Relaxed structures: Rh2Co7Ag3

The amount of Al in Rh2Co7Ag3 was varied, by putting it in place of one Co atom (site 7 of 7) in cells of 36 and 12 atoms. In each cell the atoms and the lattice relaxed.

Al substituting for Co (site 7 of 7) in Rh2Co7Ag3 (P3m1), 4.76% Al, spin-polarized, relaxed in PBEsol (VASP):
{"group": "P31m", "cell": {"a": 4.556, "c": 25.472}, "sites": [["Ag", "1a", 0, 0, 0.0165], ["Ag", "2b", "1/3", "2/3", 0.0158], ["Ag", "3c", 0, 0.6659, 0.9172], ["Ag", "3c", 0, 0.6669, 0.5775], ["Al", "1a", 0, 0, 0.8265], ["Co", "1a", 0, 0, 0.1777], ["Co", "1a", 0, 0, 0.3285], ["Co", "1a", 0, 0, 0.6672], ["Co", "2b", "1/3", "2/3", 0.1781], ["Co", "2b", "1/3", "2/3", 0.3283], ["Co", "2b", "1/3", "2/3", 0.6658], ["Co", "2b", "1/3", "2/3", 0.8271], ["Co", "3c", 0, 0.3337, 0.4032], ["Co", "3c", 0, 0.3352, 0.1051], ["Co", "3c", 0, 0.6672, 0.2537], ["Rh", "1a", 0, 0, 0.4822], ["Rh", "2b", "1/3", "2/3", 0.4823], ["Rh", "3c", 0, 0.3369, 0.7456]]}

Al substituting for Co (site 7 of 7) in Rh2Co7Ag3 (P3m1), 14.3% Al, spin-polarized, relaxed in PBEsol (VASP):
12
Lattice="2.666 0 0 -1.333 2.3089 0 0 0 25.266" pbc="T T T"
Ag 0 0 0.422
Co 0 1.539 2.67
Co 0 0 4.504
Co 1.333 0.77 6.413
Co 0 0 8.294
Co 0 1.539 10.182
Rh 0 0 12.176
Ag 1.333 0.77 14.577
Co 0 0 16.809
Rh 0 1.539 18.84
Al 0 0 20.872
Ag 1.333 0.77 23.203
